Crystal record: NiAu3Al8 (Pm-3m)

NiAu3Al8 was built from PtAl2 (Fm-3m) by replacing 25% of the Pt by Ni in an ordered pattern, then replacing Pt by Au.

How was it computed?
The geometry is from r2SCAN (our DFT code, 500 eV cutoff) under symmetry constraints. Values from the hybrid HSE06 (our DFT code), PBEsol (our DFT code) and the machine-learned potential PET-OMat-S follow a separate relaxation.

Computing times, on virtual CPUs of a shared AMD EPYC server
Method | k-points | One run
r2SCAN (our DFT code) | 6×6×6 | 34 s on 1 CPU
r2SCAN (GPAW) | 6×6×6 | not given
PBEsol (our DFT code) | 6×6×6 | 20 s on 1 CPU
MS-B86bl (VASP) | 6×6×6 | not given
r2SCAN+rVV10 (our DFT code) | 6×6×6 | 31 s on 1 CPU
HSE06 (our DFT code) | 6×6×6 | 43 s on 6 CPUs
PET-OMat-S | n/a | under 1 s on 1 CPU
One run is the wall time to compute the 12-atom cell from scratch, at fixed geometry with those k-points, plus any analysis of its bands, orbitals and charges, which differs between methods.

The properties listed below are for a state with no moment on Ni. HSE06 tends to make a metal's bands too wide and its moments too large, so a GGA is often nearer to measurement. The density of states is a broadened average over interpolated bands, and can be 20% or more from the value at the Fermi level itself.

What does the calculation predict?
Property | Method and value
Formation energy (eV/atom) | r2SCAN gives −0.493, HSE06 gives −0.475, PBEsol gives −0.464, PET-OMat-S gives −0.455
Volume per atom (Å³) | r2SCAN gives 17.30, HSE06 gives 17.35, PBEsol gives 17.23, PET-OMat-S gives 17.69
Bulk modulus (GPa) | HSE06 gives 116, PBEsol gives 117, PET-OMat-S gives 110
Density of states within 0.4 eV of E_F (states/eV per atom) | r2SCAN gives 0.29, HSE06 gives 0.26, PBEsol gives 0.31
Highest phonon at Γ (cm⁻¹) | r2SCAN gives 321, HSE06 gives 319, PBEsol gives 319, PET-OMat-S gives 307

It has no band gap in r2SCAN. It has none in HSE06 either. With 7×7×7 k-points in place of 6×6×6, r2SCAN gives a density of states within 0.4 eV of E_F of 0.33 states/eV per atom. The force field EAM disagrees on the volume per atom, giving 19.02 Å³.

What is known of its stability?
At 0 K, r2SCAN finds no imaginary vibration at the zone centre.

Where are the atoms?
Cubic, Pm-3m (No. 221), with a = 5.922 Å
Al 8g (0.237, 0.237, 0.237)
Ni 1a (0, 0, 0)
Au 3c (0, 1/2, 1/2)